Magnetic moments of Ba3NiO4F (I4/mcm)

The starting structure is that of Sr3AlO4F (I4/mcm), with Al replaced by Ni, and Sr replaced by Ba.

Method
VASP relaxed the atoms and the lattice in PBE+U, with PBE PAW potentials (O, F, Ni_pv, Ba_sv_GW), a 520 eV cutoff, Gaussian smearing of 0.05 eV, U = 6.2 eV on Ni d and 4×4×4 k-points along the computed cell's own vectors. r2SCAN was run once at that geometry, with no U, from the same starting spins. The spins are collinear and spin–orbit coupling is left out, so no moment has an orbital part. An atom's moment is the part within a sphere round it, so the atoms' moments needn't add up to the cell's. In a test, such moments on V to Ni lay typically 0.2 to 0.4 μB from measured ordered moments. In a test, a search of spin orders like the one below ended with antiparallel spins for three in four known antiferromagnets, and with parallel ones for seven in eight ferromagnets.

Computing times, on virtual CPUs of a shared server
Method | k-points | Work | Runs | Total CPU time
PBE+U (VASP) | 4×4×4 | 1 cell of 18 atoms, relaxed | 10 | 5.8 h
r2SCAN (VASP) | 4×4×4 | 1 cell of 18 atoms, fixed geometry | 1 | 79 min
A total includes any relaxation, mostly from another method's geometry, and further runs for band edges, spin states, other properties or references, whose cells and meshes can differ.

The PBE+U formation energy is against the pure elements, each relaxed by the same method but with no U on Ni. It includes the fitted corrections of Wang et al. (2021) that the Materials Project uses: −0.687 eV for each O, −0.462 eV for each F and −2.541 eV for each Ni. In a test on known compounds, such values lay typically 0.05 eV per atom from measured enthalpies, and over 0.18 in one case of ten. It doesn't show whether the crystal is stable against other compounds.

Structure
The crystal is tetragonal (I4/mcm). Its 18-atom cell in fractional coordinates:
a, b, c = 7.808, 7.808, 7.808 Å; α, β, γ = 124.58°, 124.58°, 82.23°
O 0.5073 0.0073 0.2181
O 0.2109 0.7109 0.2181
O 0.4927 0.9927 0.7819
O 0.9927 0.2109 0.5
O 0.7109 0.4927 0.5
O 0.0073 0.7891 0.5
O 0.2891 0.5073 0.5
O 0.7891 0.2891 0.7819
F 0.5 0.5 0
F 0 0 0
Ni 0.75 0.25 0.5
Ni 0.25 0.75 0.5
Ba 0.832 0.332 0.164
Ba 0.332 0.168 0.5
Ba 0.668 0.832 0.5
Ba 0.168 0.668 0.836
Ba 0.25 0.25 0
Ba 0.75 0.75 0

Spin moments in μB, in the same order of atoms:
PBE+U: 0.19 −0.19 −0.19 0.19 0.19 −0.19 −0.19 0.19 0.00 0.00 2.02 −2.02 0.00 0.00 0.00 0.00 0.00 0.00
r2SCAN: 0.23 −0.23 −0.23 0.23 0.23 −0.23 −0.23 0.23 0.00 0.00 1.85 −1.85 0.00 0.00 0.00 0.00 0.00 0.00

Results
Property | Method and value
Net spin moment of the 18-atom cell | PBE+U gives 0.00 μB, r2SCAN gives 0.00 μB
Formation energy | PBE+U gives −2.647 eV/atom
Volume | PBE+U gives 17.23 Å³ per atom

In PBE+U the state given has antiparallel spins that cancel, and a gap at the computed k-points. Its spins started with sizes of 3 μB on Ni. The crystal was first relaxed from a start with parallel spins, and one other pattern of signs was then tried at that geometry. That lay 2 meV per atom of Ni below the first state, so it was relaxed in its turn and is the one given. The first had parallel spins, with a net moment of 6.00 μB for this cell. So small a difference leaves the true order open. The relaxation kept the symmetry of the atoms and their starting spins. Any distortions of under 0.02 Å were then averaged out.